Relaxed structures: V2SiO5

In V2SiO5, one V atom in 8 was replaced by Zr or Cd. All runs used one cell of 32 atoms, in which the atoms and the lattice relaxed.

V2SiO5 (I41/amd), spin-polarized, relaxed in r2SCAN+D3(BJ)-ATM:
{"group": "I4_1/amd", "origin": 2, "cell": {"a": 5.356, "c": 12.383}, "sites": [["O", "4a", 0, 0.25, 0.875], ["O", "16h", 0, 0.0071, 0.6939], ["Si", "4b", 0, 0.25, 0.375], ["V", "8c", 0, 0, 0]]}

Zr substituting for V in V2SiO5 (I41/amd), 1 in 8, spin-polarized, relaxed in r2SCAN:
32
Lattice="-2.6971 -2.6859 6.242 2.6948 2.7531 6.2698 -5.3894 5.4365 0.0299" pbc="T T T"
V -2.695 1.367 1.572
V -2.697 4.002 1.582
O -4.003 2.702 2.298
O -1.386 2.71 2.293
O -2.692 0.016 3.132
Si -5.358 2.738 3.185
Si -0.029 2.75 3.176
O -2.695 5.42 3.184
O 0.019 1.309 3.946
O -5.37 4.09 4.068
V -1.36 0.033 4.643
V -4.044 0.024 4.693
V -4.043 5.462 4.722
V -1.336 5.455 4.77
O -2.678 1.403 5.334
O -2.684 -1.271 5.397
O -2.715 6.834 5.375
O -2.715 4.179 5.467
O -0.001 0.067 6.229
Si -2.666 2.738 6.238
Si 2.662 2.749 6.228
O -0.004 5.471 6.281
O -6.762 2.712 7.138
O -4.025 2.702 7.143
O -1.31 2.777 7.12
O 1.307 2.785 7.115
V 0.001 1.485 7.831
Zr -5.391 4.119 7.843
O -1.368 0.1 8.513
O -4.02 5.526 8.548
O -2.714 1.399 10.321
O -2.709 4.072 10.259

Zr substituting for V in V2SiO5 (I41/amd), 1 in 8, spin-polarized, relaxed in PBEsol:
32
Lattice="-2.6813 -2.6688 6.2258 2.6842 2.7037 6.2421 -5.3726 5.3798 0.0138" pbc="T T T"
V -2.685 1.35 1.562
V -2.693 3.941 1.563
O -3.976 2.659 2.288
O -1.397 2.672 2.274
O -2.673 0.004 3.113
Si -5.34 2.705 3.169
Si -0.031 2.718 3.153
O -2.693 5.315 3.165
O 0.016 1.298 3.948
O -5.347 4.054 4.07
V -1.342 0.023 4.633
V -4.026 0.016 4.674
V -4.029 5.392 4.69
V -1.344 5.381 4.732
O -2.664 1.343 5.303
O -2.711 6.73 5.309
O -2.662 -1.272 5.353
O -2.702 4.106 5.417
O 0.007 0.089 6.2
Si -2.655 2.686 6.212
O -0.013 5.4 6.252
O -6.737 2.643 7.109
O -4.007 2.63 7.121
O -1.289 2.733 7.091
O 1.29 2.745 7.077
V 0.007 1.463 7.803
Zr -5.37 4.058 7.802
O -1.361 0.105 8.47
O -4.003 5.472 8.495
O -2.705 4.007 10.238
O -2.703 1.392 10.289
Si -0.027 0.03 12.422

Zr substituting for V in V2SiO5 (I41/amd), 1 in 8, spin-polarized, relaxed in r2SCAN+D3(BJ)-ATM:
32
Lattice="-2.6935 -2.6848 6.221 2.6921 2.7495 6.2482 -5.3803 5.4292 0.0284" pbc="T T T"
V -2.691 1.365 1.566
V -2.693 3.997 1.575
O -3.998 2.694 2.288
O -1.384 2.703 2.286
O -2.688 0.012 3.125
Si -5.349 2.73 3.174
Si -0.029 2.744 3.165
O -2.69 5.41 3.175
O 0.021 1.3 3.929
O -5.362 4.075 4.063
V -1.356 0.031 4.626
V -4.038 0.022 4.676
V -4.035 5.454 4.704
V -1.334 5.448 4.754
O -2.673 1.406 5.306
O -2.708 6.833 5.346
O -2.679 -1.262 5.382
O -2.711 4.179 5.451
O 0 0.069 6.205
Si -2.661 2.735 6.215
O -6.752 2.708 7.113
O -4.016 2.697 7.119
O -1.306 2.776 7.094
O 1.308 2.785 7.092
V 0.003 1.482 7.805
Zr -5.382 4.112 7.815
O -1.367 0.097 8.482
O -4.012 5.516 8.516
O -2.704 4.057 10.219
O -2.71 1.388 10.295
Si -0.034 0.064 12.427
O -2.695 2.782 12.476

Cd substituting for V in V2SiO5 (I41/amd), 1 in 8, spin-polarized, relaxed in r2SCAN:
32
Lattice="-2.6393 -2.6731 6.2 2.7076 2.7418 6.2586 -5.3649 5.4325 0.0002" pbc="T T T"
O -2.679 2.711 0.003
V -2.672 1.369 1.55
V -2.702 4.006 1.574
O -3.985 2.697 2.283
O -1.406 2.719 2.282
O -2.664 0.026 3.097
Si -5.35 2.751 3.16
O -2.731 5.199 3.279
O 0.065 1.266 3.766
O -5.292 4.045 4.151
V -1.279 0.077 4.621
V -3.991 0.032 4.65
V -1.356 5.402 4.738
V -4 5.456 4.679
O -2.595 1.446 5.226
O -2.709 6.868 5.208
O -2.573 -1.216 5.399
O -2.701 4.213 5.593
O 0.095 0.28 6.08
Si -2.624 2.71 6.249
O -6.685 2.545 7.045
O -1.23 2.761 7.076
O 1.35 2.783 7.076
O -3.925 2.516 7.173
V 0.067 1.474 7.785
Cd -5.32 4.119 7.779
O -1.35 0.291 8.386
O -3.955 5.694 8.514
Si -2.651 0.097 9.31
O -2.702 4.023 10.16
O -2.68 1.36 10.333
Si -5.29 5.488 12.399

Cd substituting for V in V2SiO5 (I41/amd), 1 in 8, spin-polarized, relaxed in PBEsol:
32
Lattice="-2.6497 -2.7111 6.2006 2.651 2.7011 6.1963 -5.3062 5.4177 -0.0054" pbc="T T T"
O -2.647 2.704 0.022
V -2.652 1.354 1.548
V -2.677 3.976 1.584
O -3.933 2.652 2.285
O -1.398 2.675 2.259
Si -5.308 2.708 3.16
O -2.633 5.091 3.224
O 0.076 1.23 3.743
O -5.263 4.017 4.143
V -3.977 -0.002 4.648
V -1.288 0.04 4.601
V -3.98 5.413 4.644
V -1.366 5.369 4.692
O -2.697 6.809 5.144
O -2.611 1.397 5.175
O -2.584 -1.259 5.37
O -2.729 4.179 5.55
O -0.02 0.318 6.068
Si -2.654 2.673 6.198
O -1.256 2.734 7.033
O 1.279 2.757 7.007
O -3.947 2.447 7.125
O -6.663 2.483 7.068
V 0.023 1.433 7.709
Cd -5.305 4.058 7.744
O -1.357 0.25 8.368
O -3.947 5.633 8.42
Si -2.649 0.024 9.295
O -0.006 2.704 9.27
O -2.719 3.957 10.124
O -2.692 1.3 10.318
Si -5.301 5.407 12.328

Cd substituting for V in V2SiO5 (I41/amd), 1 in 8, spin-polarized, relaxed in r2SCAN+D3(BJ)-ATM:
32
Lattice="-2.6348 -2.676 6.1839 2.7056 2.7323 6.2381 -5.355 5.4226 -0.0062" pbc="T T T"
V -2.667 1.364 1.544
V -2.698 3.998 1.562
O -3.982 2.691 2.267
O -1.407 2.71 2.277
Si -5.34 2.739 3.147
O -2.731 5.182 3.263
O 0.069 1.256 3.749
O -5.283 4.031 4.141
V -3.984 0.027 4.636
V -1.278 0.072 4.604
V -3.992 5.442 4.66
V -1.35 5.389 4.721
O -2.588 1.44 5.203
O -2.7 6.853 5.178
O -2.57 -1.217 5.387
O -2.697 4.205 5.577
O 0.103 0.279 6.062
O -5.31 0.037 6.179
Si -2.616 2.701 6.229
O -6.669 2.534 7.017
O -1.221 2.752 7.048
O 1.354 2.77 7.058
O -3.91 2.505 7.156
V 0.069 1.464 7.763
Cd -5.309 4.104 7.752
O -1.352 0.281 8.353
O -3.949 5.674 8.486
Si -2.647 0.084 9.281
O 0.047 2.748 9.33
O -2.693 4.002 10.122
O -2.675 1.345 10.306
Si -5.278 5.469 12.356
